Computed properties of CaCuIn5 (P4/mmm)

CaCuIn5 was derived from CaPtIn5 (P4/mmm) by replacing Pt by Cu.

Method
We optimised the atoms and lattice with plane-wave r2SCAN, keeping the symmetry. For comparison we relaxed it with PBEsol and the machine-learned potential PET-OMat-S.

Computing times, on virtual CPUs of a shared Intel Xeon server
Method | k-points | One run
r2SCAN | 9×9×6 | 97 s on 1 CPU
PBEsol | 9×9×6 | 57 s on 1 CPU
r2SCAN+SOC | 9×9×6 | 2.4 min on 2 CPUs
HSE06 | 7×7×5 | 77 s on 6 CPUs
PET-OMat-S | n/a | under 1 s on 1 CPU
One run is the wall time to compute the 7-atom cell from scratch, at fixed geometry with those k-points, plus any analysis of its bands, orbitals and charges, which differs between methods.

The resistivity is only the part that phonons cause in a perfect, ordered crystal, by the Boltzmann equation with harmonic phonons and no thermal expansion. In tests, half of 74 compounds measured 1.1 to 2 times r2SCAN's value, or 1.2 to 2.1 times PBEsol's, in part from their defects. A quarter measured more, carbides often several times as much, and a few about a third less than was computed. The mean over directions is the inverse of the mean conductivity, and is near a polycrystal's value.

Properties
Formation energy (eV/atom): r2SCAN gives −0.251, PBEsol gives −0.210, PET-OMat-S gives −0.187
Volume per atom (Å³): r2SCAN gives 23.61, PBEsol gives 22.98, PET-OMat-S gives 24.61
Resistivity from phonons at 300 K (mean over directions), in μΩ cm: r2SCAN gives 16.1, PBEsol gives 15.9
Bulk modulus (GPa): PBEsol gives 53, PET-OMat-S gives 37

It has no band gap in r2SCAN. It has none in HSE06 either.

Stability
At 0 K, r2SCAN finds no imaginary vibration in a supercell of 126 atoms.

Structure
{"space_group": "P4/mmm (No. 123)", "abc_angstrom": [4.67, 4.67, 7.579], "angles": [90, 90, 90], "sites": [["Ca", "1a", 0, 0, 0], ["In", "1c", 0.5, 0.5, 0], ["In", "4i", 0, 0.5, 0.3018], ["Cu", "1b", 0, 0, 0.5]]}